Computed properties of CdPtGe2O4 (Cm)

This crystal was built from MgSnGe2O4 (Cm; itself made from SnO by substitution) by replacing Mg by Cd, then replacing Sn by Pt.

Structure relaxed by rev-vdW-DF2 in the program VASP.

Computing times, on virtual CPUs of a shared server
Method | k-points | One run
rev-vdW-DF2 (VASP) | 11×11×4 | 2.6 min on 6 CPUs
r2SCAN+rVV10 (VASP) | 11×11×4 | 6.4 min on 4 CPUs
One run is the wall time to compute the 8-atom cell from scratch, at fixed geometry with those k-points, plus any analysis of its bands, orbitals and charges, which differs between methods.

A machine-learned potential finds that this structure, once disturbed, distorts and gains at least 158 meV per atom. The density of states is a broadened average over interpolated bands, and can be 20% or more from the value at the Fermi level itself.

Property | rev-vdW-DF2
Formation energy (eV/atom) | −0.899
Volume per atom (Å³) | 13.39
Density of states at E_F (states/eV per atom) | 0.24

It has no band gap in rev-vdW-DF2, and the states at the Fermi level are mainly Pt d and O p.

{"space_group": "Cm (No. 8)", "abc_angstrom": [5.136, 4.245, 9.832], "angles": [90, 90.71, 90], "sites": [["O", "2a", 0.1888, 0, 0.0335], ["O", "2a", 0.8317, 0, 0.5143], ["O", "2a", 0.7422, 0, 0.2007], ["O", "2a", 0.2777, 0, 0.673], ["Cd", "2a", 0.7099, 0, 0.745], ["Ge", "2a", 0.8104, 0, 0.0115], ["Ge", "2a", 0.1947, 0, 0.4882], ["Pt", "2a", 0.2447, 0, 0.2507]]}